Relaxed structures: Y8C3NS4

In Y8C3NS4, one S atom in 8 (site 2 of 2) was replaced by P, Cl or Te. All runs used one cell of 32 atoms, in which the atoms and the lattice relaxed.

Y8C3NS4 (R-3m), relaxed in r2SCAN:
{"group": "R-3m", "cell": {"a": 7.39, "c": 18.934}, "sites": [["C", "9d", 0, 0.5, 0.5], ["N", "3b", 0, 0, 0.5], ["S", "3a", 0, 0, 0], ["S", "9e", 0, 0.5, 0], ["Y", "6c", 0, 0, 0.2381], ["Y", "18h", 0.001, 0.5005, 0.763]]}

Y8C3NS4 (R-3m), relaxed in PBEsol:
{"group": "R-3m", "cell": {"a": 7.309, "c": 18.705}, "sites": [["C", "9d", 0, 0.5, 0.5], ["N", "3b", 0, 0, 0.5], ["S", "3a", 0, 0, 0], ["S", "9e", 0, 0.5, 0], ["Y", "6c", 0, 0, 0.2386], ["Y", "18h", 0.0005, 0.5003, 0.7625]]}

Y8C3NS4 (R-3m), relaxed in HSE06:
{"group": "R-3m", "cell": {"a": 7.365, "c": 18.888}, "sites": [["C", "9d", 0, 0.5, 0.5], ["N", "3b", 0, 0, 0.5], ["S", "3a", 0, 0, 0], ["S", "9e", 0, 0.5, 0], ["Y", "6c", 0, 0, 0.238], ["Y", "18h", 0.0012, 0.5006, 0.7631]]}

Y8C3NS4 (R-3m), relaxed in HISS:
{"group": "R-3m", "cell": {"a": 7.361, "c": 18.877}, "sites": [["C", "9d", 0, 0.5, 0.5], ["N", "3b", 0, 0, 0.5], ["S", "3a", 0, 0, 0], ["S", "9e", 0, 0.5, 0], ["Y", "6c", 0, 0, 0.2377], ["Y", "18h", 0.0013, 0.5007, 0.7633]]}

P substituting for S (site 2 of 2) in Y8C3NS4 (R-3m), 1 in 8, relaxed in r2SCAN:
{"group": "C2/m", "cell": {"a": 12.833, "b": 7.411, "c": 13.334, "beta": 108.75}, "sites": [["C", "4i", 0.2493, 0, 0.2486], ["C", "8j", 0.0002, 0.2515, 0.2488], ["N", "4i", 0.2485, 0.5, 0.2485], ["P", "2c", 0, 0, 0.5], ["S", "2a", 0, 0, 0], ["S", "2b", 0, 0.5, 0], ["S", "2d", 0, 0.5, 0.5], ["S", "4e", 0.25, 0.25, 0], ["S", "4f", 0.25, 0.25, 0.5], ["Y", "4i", 0.1174, 0, 0.8542], ["Y", "4i", 0.118, 0.5, 0.3553], ["Y", "4i", 0.119, 0.5, 0.8564], ["Y", "4i", 0.1192, 0, 0.3597], ["Y", "8j", 0.1296, 0.249, 0.6418], ["Y", "8j", 0.1318, 0.249, 0.1455]]}

P substituting for S (site 2 of 2) in Y8C3NS4 (R-3m), 1 in 8, relaxed in PBEsol:
{"group": "C2/m", "cell": {"a": 12.684, "b": 7.327, "c": 13.175, "beta": 108.75}, "sites": [["C", "4i", 0.2493, 0, 0.2487], ["C", "8j", 0.0002, 0.2514, 0.2488], ["N", "4i", 0.2485, 0.5, 0.2484], ["P", "2c", 0, 0, 0.5], ["S", "2a", 0, 0, 0], ["S", "2b", 0, 0.5, 0], ["S", "2d", 0, 0.5, 0.5], ["S", "4e", 0.25, 0.25, 0], ["S", "4f", 0.25, 0.25, 0.5], ["Y", "4i", 0.1179, 0, 0.8549], ["Y", "4i", 0.1185, 0.5, 0.356], ["Y", "4i", 0.1191, 0.5, 0.8573], ["Y", "4i", 0.1197, 0, 0.3601], ["Y", "8j", 0.1298, 0.2492, 0.6415], ["Y", "8j", 0.1315, 0.2496, 0.1446]]}

P substituting for S (site 2 of 2) in Y8C3NS4 (R-3m), 1 in 8, relaxed in HSE06:
{"group": "C2/m", "cell": {"a": 12.79, "b": 7.386, "c": 13.304, "beta": 108.73}, "sites": [["C", "4i", 0.2493, 0, 0.2486], ["C", "8j", 0.0002, 0.2515, 0.2488], ["N", "4i", 0.2484, 0.5, 0.2484], ["P", "2c", 0, 0, 0.5], ["S", "2a", 0, 0, 0], ["S", "2b", 0, 0.5, 0], ["S", "2d", 0, 0.5, 0.5], ["S", "4e", 0.25, 0.25, 0], ["S", "4f", 0.25, 0.25, 0.5], ["Y", "4i", 0.1172, 0, 0.854], ["Y", "4i", 0.1178, 0.5, 0.3551], ["Y", "4i", 0.1188, 0.5, 0.856], ["Y", "4i", 0.1191, 0, 0.3595], ["Y", "8j", 0.1296, 0.2491, 0.6419], ["Y", "8j", 0.1318, 0.2489, 0.1458]]}

P substituting for S (site 2 of 2) in Y8C3NS4 (R-3m), 1 in 8, relaxed in HISS:
{"group": "C2/m", "cell": {"a": 12.784, "b": 7.382, "c": 13.297, "beta": 108.73}, "sites": [["C", "4i", 0.2494, 0, 0.2487], ["C", "8j", 0.0002, 0.2515, 0.2487], ["N", "4i", 0.2484, 0.5, 0.2484], ["P", "2c", 0, 0, 0.5], ["S", "2a", 0, 0, 0], ["S", "2b", 0, 0.5, 0], ["S", "2d", 0, 0.5, 0.5], ["S", "4e", 0.25, 0.25, 0], ["S", "4f", 0.25, 0.25, 0.5], ["Y", "4i", 0.1171, 0, 0.8538], ["Y", "4i", 0.1177, 0.5, 0.3548], ["Y", "4i", 0.1187, 0.5, 0.8557], ["Y", "4i", 0.1189, 0, 0.3592], ["Y", "8j", 0.1296, 0.249, 0.6422], ["Y", "8j", 0.1319, 0.2487, 0.1461]]}

Cl substituting for S (site 2 of 2) in Y8C3NS4 (R-3m), 1 in 8, relaxed in r2SCAN:
{"group": "C2/m", "cell": {"a": 12.78, "b": 7.377, "c": 13.369, "beta": 108.53}, "sites": [["C", "4i", 0.2499, 0.5, 0.7501], ["C", "8j", 0.0003, 0.2491, 0.7495], ["Cl", "2c", 0, 0, 0.5], ["N", "4i", 0.2493, 0, 0.7494], ["S", "2a", 0, 0, 0], ["S", "2b", 0, 0.5, 0], ["S", "2d", 0, 0.5, 0.5], ["S", "4e", 0.25, 0.25, 0], ["S", "4f", 0.25, 0.25, 0.5], ["Y", "4i", 0.1174, 0.5, 0.3542], ["Y", "4i", 0.1185, 0, 0.8565], ["Y", "4i", 0.1192, 0.5, 0.8594], ["Y", "4i", 0.1202, 0, 0.3519], ["Y", "8j", 0.1299, 0.2502, 0.1419], ["Y", "8j", 0.135, 0.2554, 0.6499]]}

Cl substituting for S (site 2 of 2) in Y8C3NS4 (R-3m), 1 in 8, relaxed in PBEsol:
{"group": "C2/m", "cell": {"a": 12.641, "b": 7.296, "c": 13.209, "beta": 108.55}, "sites": [["C", "4i", 0.2499, 0.5, 0.75], ["C", "8j", 0.0003, 0.2491, 0.7495], ["Cl", "2c", 0, 0, 0.5], ["N", "4i", 0.2493, 0, 0.7494], ["S", "2a", 0, 0, 0], ["S", "2b", 0, 0.5, 0], ["S", "2d", 0, 0.5, 0.5], ["S", "4e", 0.25, 0.25, 0], ["S", "4f", 0.25, 0.25, 0.5], ["Y", "4i", 0.1179, 0.5, 0.3549], ["Y", "4i", 0.119, 0, 0.8573], ["Y", "4i", 0.1195, 0.5, 0.8599], ["Y", "4i", 0.1203, 0, 0.3528], ["Y", "8j", 0.1299, 0.2505, 0.1414], ["Y", "8j", 0.1347, 0.2547, 0.649]]}

Cl substituting for S (site 2 of 2) in Y8C3NS4 (R-3m), 1 in 8, relaxed in HSE06:
{"group": "C2/m", "cell": {"a": 12.737, "b": 7.353, "c": 13.333, "beta": 108.51}, "sites": [["C", "4i", 0.25, 0.5, 0.7502], ["C", "8j", 0.0003, 0.2491, 0.7495], ["Cl", "2c", 0, 0, 0.5], ["N", "4i", 0.2492, 0, 0.7493], ["S", "2a", 0, 0, 0], ["S", "2b", 0, 0.5, 0], ["S", "2d", 0, 0.5, 0.5], ["S", "4e", 0.25, 0.25, 0], ["S", "4f", 0.25, 0.25, 0.5], ["Y", "4i", 0.1172, 0.5, 0.3539], ["Y", "4i", 0.1185, 0, 0.8566], ["Y", "4i", 0.1192, 0.5, 0.8594], ["Y", "4i", 0.1201, 0, 0.3514], ["Y", "8j", 0.1298, 0.2502, 0.1418], ["Y", "8j", 0.1351, 0.2555, 0.6504]]}

Cl substituting for S (site 2 of 2) in Y8C3NS4 (R-3m), 1 in 8, relaxed in HISS:
{"group": "C2/m", "cell": {"a": 12.728, "b": 7.348, "c": 13.319, "beta": 108.52}, "sites": [["C", "4i", 0.25, 0, 0.2498], ["C", "8j", 0.0003, 0.2491, 0.7494], ["Cl", "2c", 0, 0, 0.5], ["N", "4i", 0.2492, 0, 0.7493], ["S", "2a", 0, 0, 0], ["S", "2b", 0, 0.5, 0], ["S", "2d", 0, 0.5, 0.5], ["S", "4e", 0.25, 0.25, 0], ["S", "4f", 0.25, 0.25, 0.5], ["Y", "4i", 0.1171, 0.5, 0.3538], ["Y", "4i", 0.1183, 0, 0.8562], ["Y", "4i", 0.1191, 0.5, 0.859], ["Y", "4i", 0.12, 0, 0.3514], ["Y", "8j", 0.1299, 0.2501, 0.1422], ["Y", "8j", 0.1351, 0.2556, 0.6504]]}

Te substituting for S (site 2 of 2) in Y8C3NS4 (R-3m), 1 in 8, relaxed in r2SCAN:
{"group": "C2/m", "cell": {"a": 12.873, "b": 7.436, "c": 13.48, "beta": 108.61}, "sites": [["C", "4i", 0.2488, 0, 0.2456], ["C", "8j", 0.0003, 0.2516, 0.7534], ["N", "4i", 0.2478, 0.5, 0.2459], ["S", "2a", 0, 0, 0], ["S", "2b", 0, 0.5, 0], ["S", "2d", 0, 0.5, 0.5], ["S", "4e", 0.25, 0.25, 0], ["S", "4f", 0.25, 0.25, 0.5], ["Te", "2c", 0, 0, 0.5], ["Y", "4i", 0.1174, 0.5, 0.3539], ["Y", "4i", 0.1181, 0, 0.8565], ["Y", "4i", 0.1188, 0.5, 0.8602], ["Y", "4i", 0.122, 0, 0.35], ["Y", "8j", 0.1295, 0.2514, 0.1414], ["Y", "8j", 0.136, 0.2583, 0.6517]]}

Te substituting for S (site 2 of 2) in Y8C3NS4 (R-3m), 1 in 8, relaxed in PBEsol:
{"group": "C2/m", "cell": {"a": 12.727, "b": 7.352, "c": 13.321, "beta": 108.61}, "sites": [["C", "4i", 0.2485, 0, 0.245], ["C", "8j", 0.0004, 0.2516, 0.7533], ["N", "4i", 0.2479, 0.5, 0.2461], ["S", "2a", 0, 0, 0], ["S", "2b", 0, 0.5, 0], ["S", "2d", 0, 0.5, 0.5], ["S", "4e", 0.25, 0.25, 0], ["S", "4f", 0.25, 0.25, 0.5], ["Te", "2c", 0, 0, 0.5], ["Y", "4i", 0.1178, 0.5, 0.3544], ["Y", "4i", 0.1187, 0, 0.8572], ["Y", "4i", 0.1191, 0.5, 0.861], ["Y", "4i", 0.1223, 0, 0.3504], ["Y", "8j", 0.1294, 0.2517, 0.1406], ["Y", "8j", 0.1361, 0.2581, 0.6513]]}

Te substituting for S (site 2 of 2) in Y8C3NS4 (R-3m), 1 in 8, relaxed in HSE06:
{"group": "C2/m", "cell": {"a": 12.827, "b": 7.41, "c": 13.445, "beta": 108.58}, "sites": [["C", "4i", 0.2488, 0, 0.2456], ["C", "8j", 0.0004, 0.2516, 0.7534], ["N", "4i", 0.2477, 0.5, 0.2459], ["S", "2a", 0, 0, 0], ["S", "2b", 0, 0.5, 0], ["S", "2d", 0, 0.5, 0.5], ["S", "4e", 0.25, 0.25, 0], ["S", "4f", 0.25, 0.25, 0.5], ["Te", "2c", 0, 0, 0.5], ["Y", "4i", 0.1172, 0.5, 0.3537], ["Y", "4i", 0.118, 0, 0.8563], ["Y", "4i", 0.1187, 0.5, 0.86], ["Y", "4i", 0.1219, 0, 0.3498], ["Y", "8j", 0.1295, 0.2514, 0.1416], ["Y", "8j", 0.136, 0.2583, 0.6518]]}

Te substituting for S (site 2 of 2) in Y8C3NS4 (R-3m), 1 in 8, relaxed in HISS:
{"group": "C2/m", "cell": {"a": 12.82, "b": 7.406, "c": 13.436, "beta": 108.59}, "sites": [["C", "4i", 0.2488, 0, 0.2457], ["C", "8j", 0.0004, 0.2516, 0.7534], ["N", "4i", 0.2477, 0.5, 0.2459], ["S", "2a", 0, 0, 0], ["S", "2b", 0, 0.5, 0], ["S", "2d", 0, 0.5, 0.5], ["S", "4e", 0.25, 0.25, 0], ["S", "4f", 0.25, 0.25, 0.5], ["Te", "2c", 0, 0, 0.5], ["Y", "4i", 0.1171, 0.5, 0.3535], ["Y", "4i", 0.1178, 0, 0.856], ["Y", "4i", 0.1186, 0.5, 0.8596], ["Y", "4i", 0.1217, 0, 0.3496], ["Y", "8j", 0.1296, 0.2513, 0.1418], ["Y", "8j", 0.1359, 0.2583, 0.652]]}
